Relaxed structures: Sr2MgAu3Al4

In Sr2MgAu3Al4, one Al atom in 12 (site 1 of 3) was replaced by Si, Tl or Pb. All runs used one cell of 30 atoms, in which the atoms and the lattice relaxed.

Sr2MgAu3Al4 (C222), relaxed in r2SCAN:
{"group": "C222", "cell": {"a": 6.288, "b": 6.295, "c": 11.01}, "sites": [["Al", "2c", 0, 0.5, 0.5], ["Al", "2d", 0, 0, 0.5], ["Al", "4k", 0.25, 0.25, 0.1428], ["Au", "2b", 0, 0.5, 0], ["Au", "4k", 0.25, 0.25, 0.376], ["Mg", "2a", 0, 0, 0], ["Sr", "4k", 0.25, 0.25, 0.7445]]}

Sr2MgAu3Al4 (C222), relaxed in PBEsol:
{"group": "C222", "cell": {"a": 6.235, "b": 6.238, "c": 10.99}, "sites": [["Al", "2c", 0, 0.5, 0.5], ["Al", "2d", 0, 0, 0.5], ["Al", "4k", 0.25, 0.25, 0.1437], ["Au", "2b", 0, 0.5, 0], ["Au", "4k", 0.25, 0.25, 0.3753], ["Mg", "2a", 0, 0, 0], ["Sr", "4k", 0.25, 0.25, 0.7439]]}

Sr2MgAu3Al4 (C222), relaxed in r2SCAN+SOC:
{"group": "C222", "cell": {"a": 6.269, "b": 6.273, "c": 10.994}, "sites": [["Al", "2c", 0, 0.5, 0.5], ["Al", "2d", 0, 0, 0.5], ["Al", "4k", 0.25, 0.25, 0.1432], ["Au", "2b", 0, 0.5, 0], ["Au", "4k", 0.25, 0.25, 0.3761], ["Mg", "2a", 0, 0, 0], ["Sr", "4k", 0.25, 0.25, 0.7442]]}

Sr2MgAu3Al4 (C222), relaxed in HSE06:
{"group": "C222", "cell": {"a": 6.305, "b": 6.314, "c": 11.025}, "sites": [["Al", "2c", 0, 0.5, 0.5], ["Al", "2d", 0, 0, 0.5], ["Al", "4k", 0.25, 0.25, 0.1433], ["Au", "2b", 0, 0.5, 0], ["Au", "4k", 0.25, 0.25, 0.3766], ["Mg", "2a", 0, 0, 0], ["Sr", "4k", 0.25, 0.25, 0.7444]]}

Si substituting for Al (site 1 of 3) in Sr2MgAu3Al4 (C222), 1 in 12, relaxed in r2SCAN:
{"group": "C222", "cell": {"a": 6.29, "b": 18.828, "c": 10.972}, "sites": [["Al", "2d", 0, 0, 0.5], ["Al", "4h", 0, 0.1657, 0.5], ["Al", "4h", 0, 0.3314, 0.5], ["Al", "4k", 0.25, 0.25, 0.1416], ["Al", "8l", 0.2469, 0.0838, 0.8556], ["Au", "2b", 0, 0.5, 0], ["Au", "4g", 0, 0.1662, 0], ["Au", "4k", 0.25, 0.25, 0.3755], ["Au", "8l", 0.2465, 0.4175, 0.6214], ["Mg", "2a", 0, 0, 0], ["Mg", "4g", 0, 0.3348, 0], ["Si", "2c", 0, 0.5, 0.5], ["Sr", "4k", 0.25, 0.25, 0.7451], ["Sr", "8l", 0.2472, 0.4173, 0.2583]]}

Si substituting for Al (site 1 of 3) in Sr2MgAu3Al4 (C222), 1 in 12, relaxed in PBEsol:
{"group": "C222", "cell": {"a": 6.238, "b": 18.676, "c": 10.941}, "sites": [["Al", "2d", 0, 0, 0.5], ["Al", "4h", 0, 0.1658, 0.5], ["Al", "4h", 0, 0.3315, 0.5], ["Al", "4k", 0.25, 0.25, 0.1424], ["Al", "8l", 0.247, 0.0837, 0.8544], ["Au", "2b", 0, 0.5, 0], ["Au", "4g", 0, 0.1662, 0], ["Au", "4k", 0.25, 0.25, 0.3748], ["Au", "8l", 0.2458, 0.4177, 0.6218], ["Mg", "2a", 0, 0, 0], ["Mg", "4g", 0, 0.335, 0], ["Si", "2c", 0, 0.5, 0.5], ["Sr", "4k", 0.25, 0.25, 0.7445], ["Sr", "8l", 0.2476, 0.4172, 0.259]]}

Si substituting for Al (site 1 of 3) in Sr2MgAu3Al4 (C222), 1 in 12, relaxed in HSE06:
{"group": "C222", "cell": {"a": 6.305, "b": 18.862, "c": 10.997}, "sites": [["Al", "2d", 0, 0, 0.5], ["Al", "4h", 0, 0.1654, 0.5], ["Al", "4h", 0, 0.3316, 0.5], ["Al", "4k", 0.25, 0.25, 0.1425], ["Al", "8l", 0.2462, 0.0841, 0.855], ["Au", "2b", 0, 0.5, 0], ["Au", "4g", 0, 0.1663, 0], ["Au", "4k", 0.25, 0.25, 0.3764], ["Au", "8l", 0.2462, 0.4177, 0.621], ["Mg", "2a", 0, 0, 0], ["Mg", "4g", 0, 0.3346, 0], ["Si", "2c", 0, 0.5, 0.5], ["Sr", "4k", 0.25, 0.25, 0.7445], ["Sr", "8l", 0.2467, 0.4174, 0.2585]]}

Tl substituting for Al (site 1 of 3) in Sr2MgAu3Al4 (C222), 1 in 12, relaxed in r2SCAN:
{"group": "C222", "cell": {"a": 6.326, "b": 19.04, "c": 11.063}, "sites": [["Al", "2d", 0, 0, 0.5], ["Al", "4h", 0, 0.1716, 0.5], ["Al", "4h", 0, 0.3295, 0.5], ["Al", "4k", 0.25, 0.25, 0.138], ["Al", "8l", 0.2478, 0.0831, 0.8592], ["Au", "2b", 0, 0.5, 0], ["Au", "4g", 0, 0.1654, 0], ["Au", "4k", 0.25, 0.25, 0.3706], ["Au", "8l", 0.2315, 0.0906, 0.6293], ["Mg", "2a", 0, 0, 0], ["Mg", "4g", 0, 0.335, 0], ["Sr", "4k", 0.25, 0.25, 0.7493], ["Sr", "8l", 0.2475, 0.4161, 0.2545], ["Tl", "2c", 0, 0.5, 0.5]]}

Tl substituting for Al (site 1 of 3) in Sr2MgAu3Al4 (C222), 1 in 12, relaxed in PBEsol:
{"group": "C222", "cell": {"a": 6.267, "b": 18.845, "c": 11.052}, "sites": [["Al", "2d", 0, 0, 0.5], ["Al", "4h", 0, 0.1708, 0.5], ["Al", "4h", 0, 0.3308, 0.5], ["Al", "4k", 0.25, 0.25, 0.1406], ["Al", "8l", 0.2478, 0.0834, 0.8592], ["Au", "2b", 0, 0.5, 0], ["Au", "4g", 0, 0.1664, 0], ["Au", "4k", 0.25, 0.25, 0.3713], ["Au", "8l", 0.2315, 0.0901, 0.6307], ["Mg", "2a", 0, 0, 0], ["Mg", "4g", 0, 0.3338, 0], ["Sr", "4k", 0.25, 0.25, 0.7476], ["Sr", "8l", 0.2471, 0.4164, 0.2545], ["Tl", "2c", 0, 0.5, 0.5]]}

Tl substituting for Al (site 1 of 3) in Sr2MgAu3Al4 (C222), 1 in 12, relaxed in HSE06:
{"group": "C222", "cell": {"a": 6.342, "b": 19.091, "c": 11.084}, "sites": [["Al", "2d", 0, 0, 0.5], ["Al", "4h", 0, 0.1722, 0.5], ["Al", "4h", 0, 0.3292, 0.5], ["Al", "4k", 0.25, 0.25, 0.1369], ["Al", "8l", 0.2475, 0.0826, 0.8582], ["Au", "2b", 0, 0.5, 0], ["Au", "4g", 0, 0.1651, 0], ["Au", "4k", 0.25, 0.25, 0.3698], ["Au", "8l", 0.2317, 0.0907, 0.6281], ["Mg", "2a", 0, 0, 0], ["Mg", "4g", 0, 0.3361, 0], ["Sr", "4k", 0.25, 0.25, 0.7501], ["Sr", "8l", 0.2475, 0.4159, 0.2545], ["Tl", "2c", 0, 0.5, 0.5]]}

Pb substituting for Al (site 1 of 3) in Sr2MgAu3Al4 (C222), 1 in 12, relaxed in r2SCAN:
{"group": "C222", "cell": {"a": 6.355, "b": 19.028, "c": 11.047}, "sites": [["Al", "2d", 0, 0, 0.5], ["Al", "4h", 0, 0.1698, 0.5], ["Al", "4h", 0, 0.33, 0.5], ["Al", "4k", 0.25, 0.25, 0.1411], ["Al", "8l", 0.2478, 0.0841, 0.8616], ["Au", "2b", 0, 0.5, 0], ["Au", "4g", 0, 0.167, 0], ["Au", "4k", 0.25, 0.25, 0.3736], ["Au", "8l", 0.2298, 0.0901, 0.6314], ["Mg", "2a", 0, 0, 0], ["Mg", "4g", 0, 0.3323, 0], ["Pb", "2c", 0, 0.5, 0.5], ["Sr", "4k", 0.25, 0.25, 0.7476], ["Sr", "8l", 0.2474, 0.4164, 0.2528]]}

Pb substituting for Al (site 1 of 3) in Sr2MgAu3Al4 (C222), 1 in 12, relaxed in PBEsol:
{"group": "C222", "cell": {"a": 6.297, "b": 18.856, "c": 11.025}, "sites": [["Al", "2d", 0, 0, 0.5], ["Al", "4h", 0, 0.1697, 0.5], ["Al", "4h", 0, 0.3307, 0.5], ["Al", "4k", 0.25, 0.25, 0.1423], ["Al", "8l", 0.248, 0.0841, 0.8608], ["Au", "2b", 0, 0.5, 0], ["Au", "4g", 0, 0.1672, 0], ["Au", "4k", 0.25, 0.25, 0.3732], ["Au", "8l", 0.2299, 0.0899, 0.632], ["Mg", "2a", 0, 0, 0], ["Mg", "4g", 0, 0.3321, 0], ["Pb", "2c", 0, 0.5, 0.5], ["Sr", "4k", 0.25, 0.25, 0.7468], ["Sr", "8l", 0.2475, 0.4164, 0.2532]]}

Pb substituting for Al (site 1 of 3) in Sr2MgAu3Al4 (C222), 1 in 12, relaxed in r2SCAN+SOC:
{"group": "C222", "cell": {"a": 6.329, "b": 18.975, "c": 11.032}, "sites": [["Al", "2d", 0, 0, 0.5], ["Al", "4h", 0, 0.1697, 0.5], ["Al", "4h", 0, 0.3298, 0.5], ["Al", "4k", 0.25, 0.25, 0.1415], ["Al", "8l", 0.2475, 0.0842, 0.861], ["Au", "2b", 0, 0.5, 0], ["Au", "4g", 0, 0.1672, 0], ["Au", "4k", 0.25, 0.25, 0.3736], ["Au", "8l", 0.2305, 0.0901, 0.6309], ["Mg", "2a", 0, 0, 0], ["Mg", "4g", 0, 0.3324, 0], ["Pb", "2c", 0, 0.5, 0.5], ["Sr", "4k", 0.25, 0.25, 0.7474], ["Sr", "8l", 0.2475, 0.4165, 0.2534]]}

Pb substituting for Al (site 1 of 3) in Sr2MgAu3Al4 (C222), 1 in 12, relaxed in HSE06:
{"group": "C222", "cell": {"a": 6.376, "b": 19.064, "c": 11.061}, "sites": [["Al", "2d", 0, 0, 0.5], ["Al", "4h", 0, 0.1694, 0.5], ["Al", "4h", 0, 0.3303, 0.5], ["Al", "4k", 0.25, 0.25, 0.1417], ["Al", "8l", 0.2477, 0.0842, 0.8615], ["Au", "2b", 0, 0.5, 0], ["Au", "4g", 0, 0.1672, 0], ["Au", "4k", 0.25, 0.25, 0.3744], ["Au", "8l", 0.2303, 0.0898, 0.6309], ["Mg", "2a", 0, 0, 0], ["Mg", "4g", 0, 0.3321, 0], ["Pb", "2c", 0, 0.5, 0.5], ["Sr", "4k", 0.25, 0.25, 0.7472], ["Sr", "8l", 0.2473, 0.4164, 0.2526]]}
